Relaxed structures: SrHfO3

Biaxial strain was applied to SrHfO3 in the (001) plane. Positive strain is tensile. Indices refer to the conventional cell of the ordered crystal (I4/mcm). The atoms and the rest of the lattice relaxed, so that the only stress is the imposed one.

SrHfO3 (I4/mcm), -0.75% biaxial strain in the (001) plane, relaxed in PBEsol:
{"group": "I4/mcm", "cell": {"a": 5.671, "c": 8.302}, "sites": [["Hf", "4c", 0, 0, 0], ["O", "4a", 0, 0, 0.25], ["O", "8h", 0.19, 0.31, 0.5], ["Sr", "4b", 0, 0.5, 0.25]]}

SrHfO3 (I4/mcm), -1.5% biaxial strain in the (001) plane, relaxed in PBEsol:
{"group": "I4/mcm", "cell": {"a": 5.629, "c": 8.335}, "sites": [["Hf", "4c", 0, 0, 0], ["O", "4a", 0, 0, 0.25], ["O", "8h", 0.1873, 0.3127, 0.5], ["Sr", "4b", 0, 0.5, 0.25]]}

SrHfO3 (I4/mcm), -2.25% biaxial strain in the (001) plane, relaxed in PBEsol:
{"group": "I4/mcm", "cell": {"a": 5.586, "c": 8.369}, "sites": [["Hf", "4c", 0, 0, 0], ["O", "4a", 0, 0, 0.25], ["O", "8h", 0.1847, 0.3153, 0.5], ["Sr", "4b", 0, 0.5, 0.25]]}

SrHfO3 (I4/mcm), -2.25% biaxial strain in the (001) plane, other dimensions held, relaxed in PBEsol:
{"group": "I4/mcm", "cell": {"a": 5.586, "c": 8.271}, "sites": [["Hf", "4c", 0, 0, 0], ["O", "4a", 0, 0, 0.25], ["O", "8h", 0.1853, 0.3147, 0.5], ["Sr", "4b", 0, 0.5, 0.25]]}
